Computed properties of HfIr2VO8 (C222)

HfIr2VO8 was derived from HfTi2VO8 (C222; itself made from TiO2 by substitution) by replacing Ti by Ir.

Method
r2SCAN: meta-GGA DFT (VASP), gave the structure
PBEsol: plane-wave DFT (VASP), relaxed for itself
PET-OMat-S: machine-learned potential, relaxed for itself
LDA: plane-wave DFT (Quantum ESPRESSO), at the r2SCAN geometry

Computing times, on virtual CPUs of a shared Intel Xeon server
Method | k-points | One run
r2SCAN (VASP) | 6×6×6 | not given
r2SCAN (GPAW) | 6×6×6 | 7.6 min on 8 CPUs
PBEsol (VASP) | 6×6×6 | not given
LDA (Quantum ESPRESSO) | 6×6×6 | not given
SCAN (VASP) | 6×6×6 | not given
PET-OMat-S | n/a | under 1 s on 1 CPU
One run is the wall time to compute the 12-atom cell from scratch, at fixed geometry with those k-points, plus any analysis of its bands, orbitals and charges, which differs between methods.

The density of states is a broadened average over interpolated bands, and can be 20% or more from the value at the Fermi level itself. A review of the runs doubts the band gap from r2SCAN (VASP) and SCAN (VASP), as a missing or small moment may come from starting with too little spin, or none.

Structure
data_HfIr2VO8
_symmetry_space_group_name_H-M 'C222'
_symmetry_Int_Tables_number 21
_cell_length_a 5.518
_cell_length_b 9.628
_cell_length_c 5.52
_cell_angle_alpha 90
_cell_angle_beta 90
_cell_angle_gamma 90
loop_
_atom_site_label
_atom_site_fract_x
_atom_site_fract_y
_atom_site_fract_z
O1 0.2385 0.037 0.2375
O2 0 0.1996 0
O3 0 0.284 0.5
Ir1 0.25 0.25 0.2461
V1 0 0 0
Hf1 0 0.5 0.5

Properties
Formation energy (eV/atom): r2SCAN gives −1.895, PBEsol gives −1.773
Volume per atom (Å³): r2SCAN gives 12.22, PBEsol gives 12.15, PET-OMat-S gives 12.59
Density of states within 0.4 eV of E_F (states/eV per atom): r2SCAN gives 0.44, PBEsol gives 0.50, LDA gives 0.52

It has no band gap in r2SCAN.

Stability
At 0 K, PET-OMat-S finds it unstable, with imaginary vibration at the zone centre (down to 191i cm⁻¹).